Relaxed structures: HfNbSe4

A uniaxial stress strained a sheet of HfNbSe4 in its plane, at right angles to a shortest lattice vector. Positive strain is tensile. The atoms and the rest of the lattice relaxed, so that the only stress is the imposed one.

A sheet of HfNbSe4, relaxed in WC (SIESTA):
6
Lattice="0 3.5868 0 -6.242 0 0 0 0 16.2803" pbc="T T F"
Se -4.191 0 6.509
Se -1.018 1.793 6.519
Nb 0 0 8.14
Hf -3.121 1.793 8.14
Se -2.051 0 9.771
Se -5.224 1.793 9.761

A sheet of HfNbSe4, -0.5% uniaxial strain in its plane, at right angles to a shortest lattice vector, relaxed in PBEsol (VASP):
6
Lattice="0 3.5505 0 -6.1432 0 0 0 0 16.2803" pbc="T T F"
Se -4.126 0 6.503
Se -0.995 1.775 6.516
Nb 0 0 8.14
Hf -3.072 1.775 8.14
Se -2.017 0 9.778
Se -5.149 1.775 9.764

A sheet of HfNbSe4, -0.5% uniaxial strain in its plane, at right angles to a shortest lattice vector, relaxed in WC (SIESTA):
6
Lattice="0 3.5901 0 -6.2108 0 0 0 0 16.2803" pbc="T T F"
Se -4.166 0 6.506
Se -1.01 1.795 6.516
Nb 0 0 8.14
Hf -3.105 1.795 8.14
Se -2.044 0 9.775
Se -5.201 1.795 9.765

A sheet of HfNbSe4, +0.5% uniaxial strain in its plane, at right angles to a shortest lattice vector, relaxed in PBEsol (VASP):
6
Lattice="0 3.5445 0 -6.205 0 0 0 0 16.2803" pbc="T T F"
Se -4.175 0 6.51
Se -1.011 1.772 6.523
Nb 0 0 8.14
Hf -3.102 1.772 8.14
Se -2.03 0 9.771
Se -5.194 1.772 9.758

A sheet of HfNbSe4, +0.5% uniaxial strain in its plane, at right angles to a shortest lattice vector, relaxed in WC (SIESTA):
6
Lattice="0 3.5837 0 -6.2733 0 0 0 0 16.2803" pbc="T T F"
Se -4.216 0 6.513
Se -1.026 1.792 6.522
Nb 0 0 8.14
Hf -3.137 1.792 8.14
Se -2.057 0 9.768
Se -5.247 1.792 9.758

A sheet of HfNbSe4, +1% uniaxial strain in its plane, at right angles to a shortest lattice vector, relaxed in PBEsol (VASP):
6
Lattice="0 3.5415 0 -6.2358 0 0 0 0 16.2803" pbc="T T F"
Se -4.2 0 6.513
Se -1.018 1.771 6.526
Nb 0 0 8.14
Hf -3.118 1.771 8.14
Se -2.036 0 9.767
Se -5.217 1.771 9.755

A sheet of HfNbSe4, +1% uniaxial strain in its plane, at right angles to a shortest lattice vector, relaxed in WC (SIESTA):
6
Lattice="0 3.5808 0 -6.3045 0 0 0 0 16.2803" pbc="T T F"
Se -4.241 0 6.516
Se -1.034 1.79 6.525
Nb 0 0 8.14
Hf -3.152 1.79 8.14
Se -2.064 0 9.764
Se -5.271 1.79 9.755

A sheet of HfNbSe4, +1% uniaxial strain in its plane, at right angles to a shortest lattice vector, other dimensions held, relaxed in PBEsol (VASP):
6
Lattice="0 3.5475 0 -6.2358 0 0 0 0 16.2803" pbc="T T F"
Se -4.199 0 6.514
Se -1.017 1.774 6.527
Nb 0 0 8.14
Hf -3.118 1.774 8.14
Se -2.037 0 9.766
Se -5.219 1.774 9.753

A sheet of HfNbSe4, +1% uniaxial strain in its plane, at right angles to a shortest lattice vector, other dimensions held, relaxed in WC (SIESTA):
6
Lattice="0 3.5869 0 -6.3045 0 0 0 0 16.2803" pbc="T T F"
Se -4.24 0 6.518
Se -1.033 1.793 6.527
Nb 0 0 8.14
Hf -3.152 1.793 8.14
Se -2.065 0 9.763
Se -5.272 1.793 9.754
